Relaxed structures from a DFT study of interstitial P in AlSb (F-43m)

They can include metastable forms and reference structures, such as a clean host or a free molecule. Learned potentials proposed many of the starting structures, and made any amorphous part.

A periodic cell (Al27PSb27, charge -3), relaxed in r2SCAN+rVV10:
55
Lattice="9.2372 0 -9.2372 0 9.2372 -9.2372 9.2372 9.2372 0" pbc="T T T"
Sb 13.906 13.876 -17.114
Sb 10.798 10.805 -16.914
Sb 16.94 16.953 -16.937
Al 15.249 12.434 -15.25
Al 12.52 15.199 -15.196
P 13.841 13.741 -13.869
Sb 17.11 13.869 -13.903
Sb 13.854 17.127 -13.86
Sb 10.762 7.716 -13.846
Sb 13.863 10.563 -13.847
Sb 7.715 10.78 -13.845
Sb 10.601 13.881 -13.804
Al 12.461 12.434 -12.459
Al 15.176 15.182 -12.53
Al 12.313 6.173 -12.307
Al 6.166 12.323 -12.309
Al 9.211 9.211 -12.246
Sb 7.586 7.582 -10.891
Sb 10.765 4.633 -10.764
Sb 13.848 7.72 -10.756
Sb 4.632 10.778 -10.76
Sb 10.821 10.804 -10.828
Sb 16.923 10.8 -10.791
Sb 7.72 13.842 -10.751
Sb 10.774 16.953 -10.779
Sb 13.812 13.864 -10.596
Al 6.233 9.213 -9.262
Al 9.244 0.034 -9.234
Al 6.151 3.091 -9.2
Al 3.059 6.169 -9.179
Al 9.234 6.247 -9.242
Al 12.244 9.217 -9.216
Al 9.238 12.236 -9.236
Sb 7.713 4.634 -7.711
Sb 4.627 7.718 -7.718
Sb 13.844 10.777 -7.714
Sb 10.758 13.843 -7.721
Sb 10.876 7.593 -7.598
Sb 7.65 10.806 -7.649
Al 6.165 0.064 -6.165
Al 3.076 3.087 -6.163
Al 0.064 6.168 -6.178
Al 6.166 6.173 -6.167
Al 3.076 9.188 -6.161
Al 9.26 9.216 -6.228
Al 9.208 3.099 -6.143
Sb 4.622 4.632 -4.618
Sb 7.715 7.719 -4.63
Sb 10.761 10.78 -4.631
Al 3.074 0.065 -3.076
Al 0.035 3.095 -3.091
Al 9.168 6.171 -3.059
Al 6.17 9.182 -3.069
Al 6.18 6.171 -0.063
Al 3.093 3.097 -0.032

A periodic cell (Al27PSb27, charge -1), relaxed in r2SCAN+rVV10:
55
Lattice="9.2372 0 -9.2372 0 9.2372 -9.2372 9.2372 9.2372 0" pbc="T T T"
Sb 13.93 13.86 -16.971
Sb 10.843 10.872 -16.879
Sb 16.894 16.935 -16.9
Al 9.231 12.31 -15.37
Al 12.348 15.335 -15.407
Al 15.381 18.441 -15.384
Sb 10.798 7.668 -13.912
Sb 7.696 10.738 -13.871
Sb 13.903 10.725 -13.904
Sb 10.794 13.787 -13.881
Sb 16.986 13.862 -13.937
Sb 13.897 16.888 -13.894
Al 9.261 9.2 -12.352
Al 12.362 12.258 -12.357
Al 15.425 15.338 -12.356
Al 6.151 12.253 -12.317
Al 9.477 15.473 -12.279
P 11.723 16.423 -11.718
Sb 16.875 10.873 -10.851
Sb 7.75 13.793 -10.908
Sb 10.805 4.634 -10.804
Sb 7.708 7.669 -10.811
Sb 13.904 7.667 -10.799
Sb 10.813 10.725 -10.811
Sb 4.61 10.754 -10.761
Sb 13.902 13.789 -10.804
Sb 9.859 16.58 -9.845
Al 12.306 15.478 -9.492
Al 6.185 9.217 -9.252
Al 12.351 9.199 -9.258
Al 9.281 12.312 -9.286
Al 6.26 15.349 -9.313
Al 9.253 6.152 -9.25
Al 15.377 12.31 -9.233
Al 9.065 0.363 -9.073
Sb 4.612 7.652 -7.781
Sb 10.913 13.803 -7.776
Sb 7.717 4.596 -7.714
Sb 10.814 7.666 -7.703
Sb 13.873 10.739 -7.699
Sb 7.749 10.763 -7.742
Al 9.319 15.353 -6.278
Al 6.181 6.139 -6.177
Al 3.109 9.196 -6.212
Al 9.259 9.215 -6.177
Al 6.201 12.283 -6.196
Al 12.313 12.254 -6.164
Sb 4.644 4.572 -4.65
Sb 7.785 7.651 -4.605
Sb 10.772 10.751 -4.605
Al 3.14 0.018 -3.124
Al 0.019 3.116 -3.116
Al 3.123 6.147 -3.128
Al 6.208 9.191 -3.11
Al 3.114 3.117 -0.012

A periodic cell (Al27PSb27, charge +1), relaxed in r2SCAN+rVV10:
55
Lattice="9.2372 0 -9.2372 0 9.2372 -9.2372 9.2372 9.2372 0" pbc="T T T"
Sb 13.852 13.834 -16.966
Sb 10.801 10.799 -16.897
Sb 16.92 16.903 -16.949
Al 9.263 12.335 -15.364
Sb 13.867 16.911 -14.029
Sb 10.77 7.668 -13.864
Sb 13.855 10.751 -13.876
Sb 16.912 13.828 -13.888
Sb 7.735 10.798 -13.825
Sb 10.794 13.876 -13.839
Al 12.268 12.236 -12.362
Al 6.189 6.178 -12.313
Al 9.251 9.205 -12.324
Al 3.108 9.255 -12.296
P 12.999 16.091 -11.641
Sb 10.757 4.596 -10.793
Sb 7.704 7.698 -10.783
Sb 13.829 7.671 -10.802
Sb 4.622 10.79 -10.776
Sb 10.754 10.752 -10.776
Sb 16.916 10.757 -10.807
Sb 13.846 13.704 -10.792
Sb 7.667 13.838 -10.784
Sb 10.614 16.918 -10.771
Al 9.234 6.144 -9.262
Al 6.13 9.208 -9.265
Al 12.308 9.209 -9.265
Al 9.204 12.294 -9.258
Al 6.248 3.032 -9.152
Al 3.083 6.176 -9.212
Al 9.175 0.09 -9.133
Sb 7.726 4.641 -7.667
Sb 4.608 7.7 -7.693
Sb 10.75 7.703 -7.728
Sb 7.667 10.757 -7.729
Sb 13.827 10.762 -7.717
Sb 10.743 13.833 -7.72
Al 6.264 0.092 -6.22
Al 6.132 6.148 -6.163
Al 12.27 6.114 -6.241
Al 9.212 9.23 -6.185
Al 6.137 12.29 -6.188
Al 12.294 12.305 -6.169
Al 9.232 15.372 -6.16
Al 3.069 9.208 -6.146
Sb 4.602 4.598 -4.641
Sb 7.67 7.702 -4.647
Sb 10.759 10.752 -4.635
Al 6.139 3.077 -3.094
Al 3.063 6.119 -3.094
Al 9.162 6.117 -3.125
Al 6.13 9.204 -3.089
Al 9.226 12.303 -3.1
Al 3.064 3.073 -0.018
Al 6.131 6.148 -0.027

A periodic cell (Al27PSb27, charge -2, atomic moments summing to 0.5 μB), relaxed in r2SCAN+rVV10:
55
Lattice="9.2372 0 -9.2372 0 9.2372 -9.2372 9.2372 9.2372 0" pbc="T T T"
Sb 13.895 13.872 -17.062
Sb 10.797 10.79 -16.917
Sb 16.934 16.959 -16.932
Al 15.254 12.352 -15.27
Al 12.514 15.284 -15.215
Sb 13.863 10.536 -13.85
P 13.838 13.819 -13.872
Sb 17.039 13.861 -13.892
Sb 13.853 17.183 -13.86
Sb 10.747 7.688 -13.845
Sb 7.73 10.795 -13.841
Sb 10.673 13.874 -13.815
Al 15.178 15.264 -12.516
Al 12.459 12.351 -12.442
Al 12.309 6.159 -12.307
Al 9.215 9.213 -12.26
Al 6.164 12.323 -12.312
Sb 7.599 7.603 -10.877
Sb 10.76 4.631 -10.761
Sb 10.809 10.8 -10.815
Sb 16.921 10.787 -10.79
Sb 7.716 13.849 -10.764
Sb 10.782 16.959 -10.777
Sb 13.843 7.693 -10.748
Sb 4.635 10.792 -10.749
Sb 13.822 13.858 -10.649
Al 6.217 9.214 -9.26
Al 9.241 0.025 -9.234
Al 6.16 3.09 -9.214
Al 3.052 6.159 -9.2
Al 9.233 6.242 -9.243
Al 12.261 9.221 -9.22
Al 9.237 12.258 -9.238
Sb 7.721 4.629 -7.709
Sb 4.633 7.692 -7.725
Sb 7.661 10.799 -7.663
Sb 13.841 10.792 -7.725
Sb 10.762 13.846 -7.71
Sb 10.857 7.619 -7.616
Al 6.178 0.098 -6.174
Al 3.079 3.087 -6.16
Al 0.028 6.156 -6.184
Al 6.17 6.158 -6.167
Al 3.059 9.153 -6.176
Al 9.255 9.221 -6.212
Al 9.233 3.096 -6.147
Sb 4.622 4.631 -4.617
Sb 7.729 7.69 -4.63
Sb 10.748 10.796 -4.633
Al 3.062 0.097 -3.063
Al 0.013 3.093 -3.083
Al 9.208 6.163 -3.05
Al 6.184 9.148 -3.055
Al 3.085 3.093 -0.017
Al 6.191 6.164 -0.039

A periodic cell (Al27PSb27, atomic moments summing to 0.4 μB), relaxed in r2SCAN+rVV10:
55
Lattice="9.2372 0 -9.2372 0 9.2372 -9.2372 9.2372 9.2372 0" pbc="T T T"
Sb 13.913 13.837 -16.98
Sb 10.837 10.812 -16.927
Sb 16.861 16.939 -16.822
Al 9.242 12.292 -15.411
Al 12.36 15.348 -15.43
Al 6.122 9.241 -15.329
Sb 10.809 7.672 -13.894
Sb 13.895 10.725 -13.924
Sb 7.724 10.763 -13.856
Sb 10.828 13.763 -13.926
Sb 16.982 13.849 -13.93
Sb 13.889 16.883 -13.872
Al 12.375 12.254 -12.358
Al 15.446 15.348 -12.352
Al 9.459 15.453 -12.386
Al 9.274 9.208 -12.343
Al 6.197 12.313 -12.328
P 11.631 16.423 -11.647
Sb 16.853 10.873 -10.879
Sb 10.808 4.624 -10.807
Sb 7.725 7.674 -10.811
Sb 13.904 7.672 -10.799
Sb 10.828 10.734 -10.808
Sb 4.64 10.767 -10.792
Sb 13.921 13.786 -10.82
Sb 7.797 13.861 -10.834
Sb 9.822 16.552 -9.814
Al 12.322 15.396 -9.45
Al 9.265 6.149 -9.259
Al 6.191 9.218 -9.27
Al 12.358 9.203 -9.255
Al 9.319 12.305 -9.264
Al 6.229 15.381 -9.269
Al 15.384 12.311 -9.233
Al 8.945 0.353 -9.05
Sb 4.612 7.655 -7.8
Sb 7.745 10.769 -7.756
Sb 7.727 4.597 -7.728
Sb 10.816 7.67 -7.714
Sb 13.882 10.741 -7.701
Sb 10.91 13.803 -7.73
Al 6.179 6.134 -6.202
Al 3.109 9.181 -6.214
Al 9.263 9.224 -6.204
Al 6.202 12.284 -6.203
Al 9.318 15.358 -6.235
Al 12.345 12.247 -6.148
Sb 4.655 4.591 -4.648
Sb 7.768 7.672 -4.641
Sb 10.766 10.751 -4.618
Al 3.128 0.02 -3.142
Al 0.026 3.111 -3.114
Al 3.125 6.143 -3.116
Al 6.186 9.191 -3.127
Al 3.111 3.09 -0.037

A periodic cell (Al27PSb27, charge +1), relaxed in r2SCAN+rVV10:
55
Lattice="9.2372 0 -9.2372 0 9.2372 -9.2372 9.2372 9.2372 0" pbc="T T T"
Sb 16.849 16.827 -16.864
Sb 13.866 13.878 -16.822
Sb 10.4 10.687 -16.74
Al 12.29 9.248 -15.393
Al 15.373 18.439 -15.354
Al 18.455 15.349 -15.349
Al 12.275 15.423 -15.318
Sb 7.796 10.697 -13.885
Sb 10.806 7.62 -13.821
Sb 13.797 10.78 -13.836
Sb 16.891 13.841 -13.82
Sb 10.755 13.894 -13.782
Sb 13.833 16.943 -13.787
Al 6.388 12.347 -12.416
Al 9.302 9.191 -12.28
Al 15.292 9.201 -12.295
Al 12.287 12.32 -12.273
Al 18.357 12.268 -12.27
Al 15.366 15.379 -12.28
Al 3.088 9.292 -12.22
Al 9.245 15.466 -12.248
Sb 5.012 10.677 -10.965
Sb 7.761 7.627 -10.774
Sb 10.649 4.612 -10.719
Sb 13.817 7.646 -10.713
Sb 16.782 10.747 -10.741
Sb 10.781 10.761 -10.733
Sb 7.75 13.874 -10.731
Sb 13.802 13.879 -10.736
Sb 10.763 17.002 -10.687
Al 3.728 12.323 -9.426
Al 3.043 6.175 -9.186
Al 6.298 9.178 -9.199
Al 12.294 9.214 -9.187
Al 18.263 9.157 -9.201
Al 9.265 12.313 -9.194
Al 15.294 12.305 -9.197
Al 6.141 15.339 -9.209
Al 9.202 6.163 -9.106
Sb 7.585 4.644 -7.678
Sb 4.603 7.757 -7.71
Sb 10.754 7.712 -7.622
Sb 13.823 10.743 -7.635
Sb 7.74 10.774 -7.647
Sb 10.786 13.849 -7.641
Al 3.063 3.057 -6.106
Al 9.125 3.231 -6.07
Al 6.108 6.221 -6.127
Al 9.238 9.251 -6.061
Al 6.167 12.265 -6.111
Sb 4.67 4.567 -4.608
Sb 7.663 7.714 -4.563
Sb 10.769 10.8 -4.525
Al 3.154 6.067 -3.051
P 1.746 2.153 -0.631

A periodic cell (Al27PSb27, charge +1), relaxed in r2SCAN+rVV10:
55
Lattice="9.2372 0 -9.2372 0 9.2372 -9.2372 9.2372 9.2372 0" pbc="T T T"
Al 18.467 18.456 -18.457
Al 15.424 15.324 -18.346
Sb 10.76 10.754 -16.912
Sb 13.88 13.739 -16.913
Sb 16.969 16.909 -16.889
Al 12.316 9.23 -15.383
Al 12.453 15.325 -15.362
Al 15.412 18.436 -15.387
Al 9.275 6.156 -15.326
Sb 7.712 10.75 -13.852
Sb 10.702 13.966 -13.939
Sb 10.832 7.69 -13.795
Sb 13.805 10.809 -13.836
Sb 16.967 13.825 -13.828
Sb 13.909 16.914 -13.822
Al 12.32 12.526 -12.431
Al 6.237 6.16 -12.28
Al 9.286 9.234 -12.274
Al 15.326 9.271 -12.302
Al 12.335 18.452 -12.322
Sb 10.575 11.188 -10.991
Sb 10.765 4.463 -10.8
Sb 13.92 7.452 -10.798
Sb 4.645 10.747 -10.792
Sb 16.899 10.735 -10.75
Sb 7.618 13.949 -10.845
Sb 13.866 13.91 -10.776
Sb 10.772 16.953 -10.779
Sb 7.768 7.691 -10.721
P 11.492 7.771 -10.027
Al 12.157 9.851 -9.446
Al 9.219 5.989 -9.258
Al 15.355 12.309 -9.261
Al 3.082 6.197 -9.236
Al 6.178 9.226 -9.237
Al 3.086 12.232 -9.234
Al 9.133 12.509 -9.231
Sb 7.627 4.569 -7.692
Sb 4.624 7.721 -7.695
Sb 7.725 10.798 -7.744
Sb 13.863 10.754 -7.697
Sb 10.783 13.902 -7.692
Sb 10.736 7.434 -7.604
Al 9.212 3.069 -6.168
Al 6.144 6.156 -6.17
Al 9.245 9.263 -6.21
Al 12.293 12.301 -6.202
Al 6.207 12.26 -6.114
Sb 4.633 4.556 -4.69
Sb 10.806 10.732 -4.652
Sb 7.654 7.752 -4.646
Al 6.155 3.054 -3.106
Al 3.068 5.989 -3.116
Al 9.208 6.241 -3.099
Al 9.217 12.199 -3.101

A periodic cell (Al64PSb64, charge +1), relaxed in r2SCAN+rVV10:
129
Lattice="-12.3163 0 12.3163 0 12.3163 12.3163 -12.3163 12.3163 0" pbc="T T T"
Al -6.15 3.073 3.083
Al -9.217 6.151 3.074
Al -3.113 6.202 3.09
Al -0.12 3.206 3.167
Sb -4.6 4.612 4.614
Sb -7.67 7.702 4.593
Sb -10.747 10.766 4.583
Sb -13.835 13.811 4.612
Al -6.125 6.171 6.135
Al -12.267 12.296 6.15
Al -6.174 12.302 6.14
Al -15.32 15.401 6.105
Al -15.373 9.222 6.156
Al -9.222 9.194 6.153
Al -18.459 12.3 6.158
Sb -16.787 13.805 7.591
Sb -7.62 4.573 7.666
Sb -10.734 7.609 7.733
Sb -4.596 7.695 7.693
Sb -13.787 10.732 7.68
Sb -7.701 10.753 7.684
Sb -10.751 13.847 7.693
Sb -13.819 16.933 7.684
Al -18.208 15.429 9.072
Al -9.117 6.076 9.25
Al -18.464 9.242 9.233
Al -12.263 9.199 9.24
Al -6.162 9.211 9.22
Al -15.313 12.287 9.216
Al -9.216 12.304 9.233
Al -3.142 12.288 9.213
Al -12.285 15.394 9.228
Al -6.169 15.397 9.232
Al -15.333 18.497 9.217
Al -21.523 12.377 9.287
Sb -19.589 13.759 10.539
Sb -16.837 10.721 10.746
Sb -10.911 4.642 10.785
Sb -13.823 7.671 10.763
Sb -7.676 7.673 10.797
Sb -4.643 10.743 10.774
Sb -10.752 10.765 10.772
Sb -13.811 13.846 10.766
Sb -7.686 13.845 10.775
Sb -10.755 16.933 10.774
Sb -16.849 16.954 10.765
Sb -13.812 20.028 10.769
P -10.573 2.207 11.66
Al -20.865 15.411 12.079
Al -18.481 6.171 12.317
Al -21.553 9.249 12.31
Al -15.338 9.206 12.321
Al -9.222 9.231 12.315
Al -3.114 9.175 12.289
Al -0.174 12.233 12.322
Al -18.309 12.261 12.314
Al -12.285 12.307 12.317
Al -6.16 12.298 12.317
Al -15.335 15.392 12.306
Al -9.221 15.389 12.314
Al -3.135 15.384 12.307
Al -18.408 18.471 12.303
Al -12.289 18.474 12.311
Al -12.359 6.196 12.409
Sb -16.945 7.727 13.843
Sb -19.994 10.822 13.8
Sb -13.938 4.641 13.852
Sb -10.768 7.722 13.875
Sb -13.828 10.775 13.856
Sb -7.689 10.76 13.862
Sb -10.754 13.85 13.858
Sb -4.627 13.835 13.864
Sb -16.863 13.859 13.861
Sb -13.819 16.934 13.856
Sb -7.682 16.928 13.854
Sb -19.931 16.988 13.916
Sb -16.921 19.986 13.87
Sb -10.751 20.012 13.853
Sb -13.938 22.986 13.872
Sb -23.426 13.77 14.023
Al -9.26 6.179 15.415
Al -18.475 9.278 15.376
Al -12.303 9.26 15.425
Al -21.524 12.345 15.353
Al -15.35 12.31 15.412
Al -9.223 12.308 15.4
Al -18.411 15.365 15.41
Al -12.289 15.389 15.398
Al -15.364 18.458 15.399
Al -18.462 21.537 15.393
Al -12.308 21.528 15.388
Al -15.405 24.604 15.39
Sb -13.851 7.711 16.937
Sb -16.924 10.789 16.928
Sb -7.679 13.844 16.938
Sb -20.012 13.871 16.918
Sb -13.823 13.857 16.947
Sb -16.918 16.936 16.938
Sb -10.752 16.931 16.937
Sb -20 20.008 16.94
Sb -13.829 19.998 16.944
Sb -16.929 23.069 16.941
Sb -10.758 10.79 16.96
Sb -23.088 16.961 16.963
Al -12.303 6.202 18.497
Al -15.386 9.251 18.474
Al -12.292 12.33 18.504
Al -21.544 15.397 18.477
Al -15.408 15.369 18.459
Al -9.22 15.382 18.468
Al -12.307 18.442 18.478
Al -18.459 18.471 18.48
Al -21.527 21.565 18.485
Sb -13.854 10.793 20.019
Sb -16.968 13.853 19.994
Sb -10.76 13.887 20.049
Sb -20.016 16.948 20.011
Sb -13.899 16.932 19.982
Sb -16.925 20.019 20.015
Sb -23.077 20.052 20.032
Sb -20.011 23.114 20.036
Al -12.413 15.371 21.524
Al -12.291 9.286 21.567
Al -21.549 18.487 21.555
Al -15.399 18.468 21.552
Sb -13.949 13.834 23.077
Sb -16.954 16.948 23.087
Sb -20.012 20.03 23.09
Sb -23.086 23.152 23.134

A periodic cell (Al64PSb64, charge -1), relaxed in r2SCAN+rVV10:
129
Lattice="-12.3163 0 12.3163 0 12.3163 12.3163 -12.3163 12.3163 0" pbc="T T T"
Al -0.257 0.376 0.251
Al -6.176 3.093 3.091
Al -3.101 6.199 3.1
Al -3.17 0.058 3.168
Sb -4.627 4.631 4.625
Sb -7.712 7.69 4.598
Sb -10.788 10.779 4.587
Sb -13.866 13.886 4.635
Al -6.109 0.013 6.108
Al -9.238 9.248 6.132
Al -12.316 12.319 6.14
Al -9.244 3.07 6.19
Al -3.092 3.094 6.174
Al -6.16 6.186 6.157
Al -12.324 18.463 6.166
Sb -7.699 4.637 7.697
Sb -10.779 7.714 7.682
Sb -4.602 7.69 7.71
Sb -13.86 10.786 7.683
Sb -7.689 10.773 7.686
Sb -16.947 13.866 7.7
Sb -10.771 13.853 7.681
Sb -13.864 16.926 7.701
Al -12.311 3.127 9.234
Al -6.191 3.071 9.242
Al -15.399 6.168 9.229
Al -9.234 6.187 9.231
Al -12.319 9.25 9.228
Al -6.135 9.248 9.236
Al -15.407 12.316 9.231
Al -9.228 12.318 9.224
Al -12.307 15.395 9.229
Al -15.407 18.435 9.262
Sb -13.818 19.993 10.689
Sb -10.782 4.663 10.781
Sb -13.867 7.717 10.771
Sb -7.686 7.715 10.777
Sb -16.956 10.777 10.76
Sb -10.773 10.785 10.77
Sb -4.59 10.778 10.788
Sb -20.049 13.856 10.782
Sb -13.855 13.854 10.763
Sb -7.683 13.852 10.766
Sb -16.96 16.903 10.779
Sb -10.768 16.929 10.767
Sb -11.727 22.776 11.726
Al -9.236 3.126 12.31
Al -15.453 3.162 12.336
Al -12.328 6.192 12.326
Al -15.413 9.254 12.313
Al -9.232 9.251 12.318
Al -18.485 12.325 12.307
Al -12.316 12.323 12.314
Al -6.144 12.319 12.314
Al -15.387 15.394 12.316
Al -9.23 15.393 12.304
Al -18.456 18.486 12.313
Al -12.302 18.497 12.302
Al -6.164 18.462 12.323
Al -15.313 21.555 12.286
Sb -20.079 10.782 13.771
Sb -16.929 13.849 13.849
Sb -13.836 16.94 13.837
Sb -16.892 20.027 13.821
Sb -10.686 19.995 13.813
Sb -13.876 4.665 13.874
Sb -16.954 7.711 13.852
Sb -10.774 7.717 13.866
Sb -13.856 10.781 13.856
Sb -7.686 10.785 13.859
Sb -10.764 13.852 13.853
Sb -4.638 13.886 13.864
Sb -23.079 13.998 13.939
Sb -7.7 16.924 13.859
Sb -20.002 16.959 13.855
Sb -13.989 23.162 13.988
Al -12.284 21.555 15.309
Al -9.232 6.171 15.401
Al -18.526 9.257 15.355
Al -12.315 9.253 15.413
Al -21.569 12.317 15.362
Al -15.402 12.31 15.404
Al -9.233 12.315 15.407
Al -18.466 15.398 15.384
Al -12.316 15.392 15.387
Al -9.261 18.434 15.402
Al -15.379 18.475 15.377
Al -18.454 21.54 15.369
Al -12.337 3.161 15.451
Sb -16.937 10.752 16.936
Sb -20.011 13.845 16.909
Sb -13.846 13.847 16.933
Sb -7.702 13.866 16.946
Sb -16.921 16.938 16.92
Sb -19.998 20.021 16.924
Sb -13.821 20.028 16.888
Sb -16.942 23.066 16.941
Sb -13.854 7.711 16.954
Sb -10.761 10.775 16.956
Sb -10.778 16.903 16.956
Sb -23.083 16.965 16.96
Al -15.357 9.257 18.526
Al -18.466 12.318 18.462
Al -12.306 12.322 18.488
Al -21.54 15.389 18.459
Al -15.386 15.397 18.465
Al -18.461 18.474 18.462
Al -12.314 18.486 18.451
Al -21.534 21.54 18.494
Al -15.368 21.54 18.451
Sb -19.918 23.112 19.919
Sb -16.914 13.844 20.007
Sb -19.998 16.924 19.995
Sb -13.854 16.958 19.997
Sb -23.094 19.967 19.986
Sb -16.922 20.021 19.997
Sb -13.772 10.78 20.08
Sb -10.782 13.854 20.052
Al -18.461 15.39 21.537
Al -21.535 18.463 21.537
Al -18.491 21.54 21.533
Al -21.471 24.619 21.475
Al -15.367 12.316 21.566
Al -24.422 21.634 21.612
P -22.221 22.593 22.221
Sb -13.943 13.999 23.074
Sb -16.96 16.964 23.08
Sb -19.983 19.967 23.093
Al -21.607 21.637 24.416

A periodic cell (Al64PSb64, charge +1), relaxed in r2SCAN+rVV10:
129
Lattice="-12.3163 0 12.3163 0 12.3163 12.3163 -12.3163 12.3163 0" pbc="T T T"
Al -6.157 3.076 3.082
Al -9.218 6.152 3.075
Al -3.114 6.194 3.101
Al -0.117 3.186 3.172
Sb -4.614 4.612 4.619
Sb -7.685 7.7 4.606
Sb -10.739 10.78 4.583
Sb -13.85 13.812 4.617
Al -3.02 3.094 6.116
Al -12.277 12.302 6.146
Al -6.169 12.303 6.142
Al -9.218 3.066 6.157
Al -12.295 6.13 6.163
Al -6.142 6.173 6.151
Al -15.371 9.222 6.153
Al -9.237 9.207 6.162
Sb -16.801 13.797 7.602
Sb -7.635 4.576 7.688
Sb -10.735 7.615 7.739
Sb -4.595 7.7 7.691
Sb -13.792 10.733 7.676
Sb -7.7 10.758 7.686
Sb -10.754 13.845 7.69
Sb -13.818 16.935 7.685
Al -18.235 15.42 9.098
Al -12.267 9.204 9.238
Al -6.158 9.22 9.223
Al -15.314 12.287 9.216
Al -9.219 12.308 9.232
Al -3.135 12.302 9.213
Al -12.282 15.396 9.228
Al -6.169 15.396 9.23
Al -15.332 18.505 9.217
Al -9.148 6.075 9.283
Al -21.517 12.364 9.287
Sb -19.579 13.708 10.57
Sb -16.834 10.705 10.734
Sb -11.018 4.687 10.768
Sb -13.843 7.679 10.754
Sb -7.667 7.676 10.801
Sb -10.752 10.762 10.772
Sb -4.636 10.754 10.773
Sb -13.807 13.841 10.764
Sb -7.689 13.847 10.775
Sb -16.842 16.948 10.763
Sb -10.751 16.932 10.772
Sb -13.804 20.031 10.768
P -10.645 2.312 11.658
Al -20.862 15.329 12.112
Al -18.477 6.168 12.314
Al -21.545 9.247 12.311
Al -15.349 9.201 12.32
Al -9.22 9.23 12.315
Al -3.096 9.198 12.29
Al -18.28 12.234 12.326
Al -12.284 12.305 12.315
Al -6.16 12.303 12.315
Al -0.134 12.262 12.324
Al -15.326 15.393 12.305
Al -9.221 15.39 12.313
Al -3.132 15.386 12.306
Al -18.398 18.472 12.305
Al -12.283 18.477 12.309
Al -12.404 6.223 12.428
Sb -16.943 7.713 13.85
Sb -19.976 10.803 13.805
Sb -13.829 10.765 13.847
Sb -13.942 4.626 13.867
Sb -10.77 7.72 13.877
Sb -7.687 10.76 13.862
Sb -10.752 13.845 13.853
Sb -4.633 13.837 13.865
Sb -16.849 13.854 13.861
Sb -13.811 16.933 13.855
Sb -7.683 16.93 13.85
Sb -19.935 16.972 13.9
Sb -16.905 19.995 13.872
Sb -10.75 20.013 13.854
Sb -13.916 23.018 13.874
Sb -23.361 13.801 14.021
Al -9.258 6.159 15.399
Al -18.471 9.263 15.389
Al -12.305 9.26 15.422
Al -21.493 12.339 15.357
Al -15.34 12.305 15.41
Al -9.223 12.307 15.397
Al -18.409 15.372 15.396
Al -12.285 15.386 15.395
Al -15.347 18.466 15.4
Al -18.464 21.533 15.391
Al -12.301 21.541 15.39
Al -15.414 24.61 15.396
Sb -13.852 7.71 16.937
Sb -16.919 10.785 16.927
Sb -7.682 13.839 16.937
Sb -19.999 13.876 16.923
Sb -13.816 13.851 16.947
Sb -16.916 16.94 16.92
Sb -10.749 16.924 16.934
Sb -20.003 19.993 16.928
Sb -13.814 20.003 16.948
Sb -16.934 23.064 16.943
Sb -10.758 10.787 16.956
Sb -23.093 16.953 16.956
Al -15.419 15.365 18.441
Al -12.302 6.199 18.489
Al -15.384 9.255 18.477
Al -12.283 12.332 18.509
Al -21.544 15.4 18.476
Al -18.458 18.466 18.468
Al -21.526 21.555 18.473
Al -18.463 24.614 18.474
Sb -13.849 10.794 20.02
Sb -16.968 13.852 19.995
Sb -20.009 16.944 20.006
Sb -13.916 16.935 19.95
Sb -23.072 20.041 20.027
Sb -16.923 20.011 20.003
Sb -20.016 23.104 20.029
Sb -10.755 13.887 20.06
Al -12.441 15.381 21.493
Al -15.404 18.463 21.543
Al -18.463 21.551 21.54
Al -12.281 9.288 21.562
Al -21.542 18.485 21.553
Sb -13.941 13.84 23.079
Sb -16.954 16.942 23.082
Sb -20.004 20.027 23.089
Sb -23.079 23.148 23.134
